Relaxed structures: PtNi3S6

The Ni and Pt atoms of PtNi3S6 were arranged in different patterns on the sites that they share. All patterns used one cell of 20 atoms with 8 of these sites, and the atoms and the lattice relaxed.

PtNi3S6 (R-3), R-3 order with 50% unlike pairs, relaxed in PBEsol:
{"group": "R-3", "cell": {"a": 5.831, "c": 30.625}, "sites": [["Ni", "6c", 0, 0, 0.0756], ["Ni", "6c", 0, 0, 0.1737], ["Ni", "6c", 0, 0, 0.3249], ["Pt", "6c", 0, 0, 0.4243], ["S", "18f", 0.0081, 0.6947, 0.6271], ["S", "18f", 0.0156, 0.3059, 0.8748]]}

PtNi3S6 (R-3), R-3 order with 50% unlike pairs, relaxed in r2SCAN+rVV10:
{"group": "R-3", "cell": {"a": 5.854, "c": 31.004}, "sites": [["Ni", "6c", 0, 0, 0.1745], ["Ni", "6c", 0, 0, 0.3272], ["Ni", "6c", 0, 0, 0.4233], ["Pt", "6c", 0, 0, 0.0762], ["S", "18f", 0.0084, 0.3143, 0.1268], ["S", "18f", 0.0149, 0.7062, 0.3748]]}

PtNi3S6 (R32), relaxed in PBEsol:
{"group": "R32", "cell": {"a": 5.834, "c": 30.632}, "sites": [["Ni", "6c", 0, 0, 0.0485], ["Ni", "6c", 0, 0, 0.3013], ["Ni", "6c", 0, 0, 0.4489], ["Pt", "6c", 0, 0, 0.2027], ["S", "9d", 0, 0.6986, 0], ["S", "9e", 0, 0.7093, 0.5], ["S", "18f", 0.0091, 0.3153, 0.2538]]}

PtNi3S6 (R32), relaxed in r2SCAN+rVV10:
{"group": "R32", "cell": {"a": 5.857, "c": 31.03}, "sites": [["Ni", "6c", 0, 0, 0.0477], ["Ni", "6c", 0, 0, 0.3004], ["Ni", "6c", 0, 0, 0.4501], ["Pt", "6c", 0, 0, 0.203], ["S", "9d", 0, 0.6972, 0], ["S", "9e", 0, 0.7053, 0.5], ["S", "18f", 0.009, 0.3164, 0.2533]]}

PtNi3S6 (R-3), R-3 order with 12% unlike pairs, relaxed in r2SCAN:
{"group": "R-3", "cell": {"a": 5.878, "c": 31.139}, "sites": [["Ni", "6c", 0, 0, 0.0736], ["Ni", "6c", 0, 0, 0.3266], ["Ni", "6c", 0, 0, 0.4208], ["Pt", "6c", 0, 0, 0.1736], ["S", "18f", 0.0002, 0.3048, 0.6264], ["S", "18f", 0.0045, 0.3073, 0.1217]]}

PtNi3S6 (R-3), R-3 order with 12% unlike pairs, relaxed in PBEsol:
{"group": "R-3", "cell": {"a": 5.837, "c": 30.604}, "sites": [["Ni", "6c", 0, 0, 0.0786], ["Ni", "6c", 0, 0, 0.1745], ["Ni", "6c", 0, 0, 0.4274], ["Pt", "6c", 0, 0, 0.3257], ["S", "18f", 0.0006, 0.6967, 0.1267], ["S", "18f", 0.0055, 0.6994, 0.6211]]}

PtNi3S6 (R-3), R-3 order with 12% unlike pairs, relaxed in r2SCAN+rVV10:
{"group": "R-3", "cell": {"a": 5.861, "c": 30.984}, "sites": [["Ni", "6c", 0, 0, 0.0735], ["Ni", "6c", 0, 0, 0.3265], ["Ni", "6c", 0, 0, 0.4209], ["Pt", "6c", 0, 0, 0.1737], ["S", "18f", 0.0001, 0.3054, 0.6264], ["S", "18f", 0.005, 0.3079, 0.1216]]}
